Relaxed structures: Mg3Zn2O5

In Mg3Zn2O5, every O atom was replaced by S or Se. Each began in the structure of Mg3Zn2O5, and the atoms and the lattice relaxed within its symmetry.

Mg3Zn2S5 (Immm), relaxed in PBEsol (VASP):
{"group": "Immm", "cell": {"a": 3.62, "b": 5.123, "c": 18.076}, "sites": [["Mg", "2a", 0, 0, 0], ["Mg", "4i", 0, 0, 0.3981], ["S", "2d", 0, 0.5, 0], ["S", "4j", 0, 0.5, 0.2038], ["S", "4j", 0, 0.5, 0.3969], ["Zn", "4i", 0, 0, 0.201]]}
